Relaxed structures: Cu2CdVS2Se2

In Cu2CdVS2Se2, every V atom was replaced by Ti, Ge or Pb. Each began in the structure of Cu2CdVS2Se2, and the atoms and the lattice relaxed within its symmetry.

Cu2CdTiS2Se2 (Fmm2), relaxed in HISS:
{"group": "Fmm2", "cell": {"a": 7.981, "b": 7.991, "c": 10.934}, "sites": [["Cd", "4a", 0, 0, 0.7654], ["Cu", "8b", 0.25, 0.25, 0.4989], ["S", "8d", 0.2312, 0, 0.3919], ["Se", "8c", 0, 0.2289, 0.1305], ["Ti", "4a", 0, 0, 0.2707]]}

Cu2CdGeS2Se2 (Fmm2), relaxed in HISS:
{"group": "Fmm2", "cell": {"a": 7.92, "b": 7.988, "c": 10.825}, "sites": [["Cd", "4a", 0, 0, 0.7691], ["Cu", "8b", 0.25, 0.25, 0.4992], ["Ge", "4a", 0, 0, 0.2655], ["S", "8d", 0.2231, 0, 0.3918], ["Se", "8c", 0, 0.2302, 0.131]]}

Cu2CdPbS2Se2 (Fmm2), relaxed in HSE06:
{"group": "Fmm2", "cell": {"a": 8.177, "b": 8.193, "c": 11.362}, "sites": [["Cd", "4a", 0, 0, 0.7716], ["Cu", "8b", 0.25, 0.25, 0.0001], ["Pb", "4a", 0, 0, 0.2625], ["S", "8d", 0.2452, 0, 0.4022], ["Se", "8c", 0, 0.2462, 0.62]]}

Cu2CdPbS2Se2 (Fmm2), relaxed in HISS:
{"group": "Fmm2", "cell": {"a": 8.128, "b": 8.162, "c": 11.298}, "sites": [["Cd", "4a", 0, 0, 0.7719], ["Cu", "8b", 0.25, 0.25, 0.5], ["Pb", "4a", 0, 0, 0.2622], ["S", "8d", 0.2434, 0, 0.4004], ["Se", "8c", 0, 0.2473, 0.6219]]}

Cu2CdPbS2Se2 (Fmm2), held on the lattice of Cu2CdVS2Se2, relaxed in r2SCAN:
{"group": "Fmm2", "cell": {"a": 7.934, "b": 7.962, "c": 10.724}, "sites": [["Cd", "4a", 0, 0, 0.7737], ["Cu", "8b", 0.25, 0.25, 0.499], ["Pb", "4a", 0, 0, 0.2613], ["S", "8d", 0.2489, 0, 0.4082], ["Se", "8c", 0, 0.2405, 0.6146]]}

Cu2CdPbS2Se2 (Fmm2), held on the lattice of Cu2CdVS2Se2, relaxed in PBEsol:
{"group": "Fmm2", "cell": {"a": 7.854, "b": 7.866, "c": 10.608}, "sites": [["Cd", "4a", 0, 0, 0.7748], ["Cu", "8b", 0.25, 0.25, 0.4992], ["Pb", "4a", 0, 0, 0.2607], ["S", "8d", 0.25, 0, 0.9093], ["Se", "8c", 0, 0.2378, 0.6132]]}

Cu2CdPbS2Se2 (Fmm2), held on the lattice of Cu2CdVS2Se2, relaxed in HSE06:
{"group": "Fmm2", "cell": {"a": 8.004, "b": 8.009, "c": 10.747}, "sites": [["Cd", "4a", 0, 0, 0.7747], ["Cu", "8b", 0.25, 0.25, 0.4996], ["Pb", "4a", 0, 0, 0.2607], ["S", "8d", 0.2447, 0, 0.4045], ["Se", "8c", 0, 0.2433, 0.6175]]}

Cu2CdPbS2Se2 (Fmm2), held on the lattice of Cu2CdVS2Se2, relaxed in HISS:
{"group": "Fmm2", "cell": {"a": 7.986, "b": 7.991, "c": 10.715}, "sites": [["Cd", "4a", 0, 0, 0.2253], ["Cu", "8b", 0.25, 0.25, 0.0001], ["Pb", "4a", 0, 0, 0.7392], ["S", "8c", 0, 0.2433, 0.5972], ["Se", "8d", 0.2445, 0, 0.3811]]}
